Relaxed structures: SrHfO3

Biaxial strain was applied to SrHfO3 in the (110) plane. Positive strain is tensile. Indices refer to the conventional cell of the ordered crystal (P4/mbm). The atoms and the rest of the lattice relaxed, so that the only stress is the imposed one.

SrHfO3 (P4/mbm), -1.5% biaxial strain in the (110) plane, relaxed in PBEsol:
{"group": "Cmmm", "cell": {"a": 7.967, "b": 8.151, "c": 4.079}, "sites": [["Hf", "4f", 0.25, 0.25, 0.5], ["O", "4e", 0.25, 0.25, 0], ["O", "4h", 0.1957, 0.5, 0.5], ["O", "4j", 0, 0.1929, 0.5], ["Sr", "2a", 0, 0, 0], ["Sr", "2b", 0, 0.5, 0]]}

SrHfO3 (P4/mbm), -3% biaxial strain in the (110) plane, relaxed in PBEsol:
{"group": "Cmmm", "cell": {"a": 7.845, "b": 8.224, "c": 4.017}, "sites": [["Hf", "4f", 0.25, 0.25, 0.5], ["O", "4e", 0.25, 0.25, 0], ["O", "4h", 0.1964, 0.5, 0.5], ["O", "4j", 0, 0.1905, 0.5], ["Sr", "2a", 0, 0, 0], ["Sr", "2b", 0, 0.5, 0]]}

SrHfO3 (P4/mbm), -4.5% biaxial strain in the (110) plane, relaxed in PBEsol:
{"group": "Cmmm", "cell": {"a": 7.724, "b": 8.306, "c": 3.955}, "sites": [["Hf", "4f", 0.25, 0.25, 0.5], ["O", "4e", 0.25, 0.25, 0], ["O", "4h", 0.1974, 0.5, 0.5], ["O", "4j", 0, 0.1876, 0.5], ["Sr", "2a", 0, 0, 0], ["Sr", "2b", 0, 0.5, 0]]}

SrHfO3 (P4/mbm), -4.5% biaxial strain in the (110) plane, other dimensions held, relaxed in PBEsol:
{"group": "Cmmm", "cell": {"a": 7.724, "b": 8.088, "c": 3.955}, "sites": [["Hf", "4f", 0.25, 0.25, 0.5], ["O", "4e", 0.25, 0.25, 0], ["O", "4h", 0.1931, 0.5, 0.5], ["O", "4j", 0, 0.1861, 0.5], ["Sr", "2a", 0, 0, 0], ["Sr", "2b", 0, 0.5, 0]]}
